Monoclinic K2SrZn2Se2S2 from first principles

This crystal was modelled from K2SrZn2S4 (C2/m) by replacing 50% of the S by Se in an ordered pattern.

VASP relaxed the cell in HSE06, with PBE PAW potentials (S, K_sv, Zn, Se, Sr_sv), a 450 eV cutoff, Gaussian smearing of 0.02 eV, 25% exact exchange screened at 0.2 1/Å, and energies, forces and stresses corrected to twice the k-points along each axis by r2SCAN's change. A copy was also relaxed with r2SCAN (VASP) and the machine-learned potential SevenNet-0+D3(BJ).

Computing times, on virtual CPUs of a shared Intel Xeon server
Method | k-points | One run
HSE06 (VASP) | 4×2×4 | 6.5 min on 16 CPUs
r2SCAN (VASP) | 7×4×7 | 3.3 min on 8 CPUs
LAK (VASP) | 7×4×7 | 8.5 min on 4 CPUs
MVS (VASP) | 7×4×7 | 5.4 min on 4 CPUs
HSE03 (VASP) | 4×2×4 | 3.9 min on 16 CPUs
SevenNet-0+D3(BJ) | n/a | under 1 s on 1 CPU
One run is the wall time to compute the 9-atom cell from scratch, at fixed geometry with those k-points, plus any analysis of its bands, orbitals and charges, which differs between methods. Semilocal runs correct the energies, forces and stresses of HSE06 (VASP) for a coarse k-mesh, and a single run's time leaves them out.

The formation energy's elemental references include the S8 molecule. The HSE06 k-mesh is coarse, which can put its gap about 0.05 eV off.

The crystal is monoclinic (Cm). Its primitive cell in extended XYZ format, in Å:
9
Lattice="0 4.1205 0 -3.3035 0 7.494 8.0511 -2.0603 -0.0428" pbc="T T T"
S 2.953 0 1.143
S 6.861 0 1.789
Se 1.898 2.06 6.2
Se -2.178 2.06 5.659
K 0.03 0 4.171
K 4.602 2.06 3.241
Zn 5.206 0 0.21
Zn -0.405 2.06 7.278
Sr 0.024 0 0.114

At 0 K, SevenNet-0+D3(BJ) finds no imaginary vibration in a supercell of 18 atoms. Its HSE06 energy of mixing from K2SrZn2S4 and K2SrZn2Se4 in the C2/m structure is +4 meV/atom.

Band gap (eV): HSE06 gives 2.75, r2SCAN gives 2.25
Formation energy (eV/atom): HSE06 gives −1.336, r2SCAN gives −1.411, SevenNet-0+D3(BJ) gives −1.284
Volume per atom (Å³): HSE06 gives 27.56, r2SCAN gives 27.10, SevenNet-0+D3(BJ) gives 25.92
Bulk modulus (GPa): SevenNet-0+D3(BJ) gives 27
Harmonic-mean electron mass (m_e): r2SCAN gives 0.287

In HSE06 the gap is indirect; the valence edge is mainly Se p.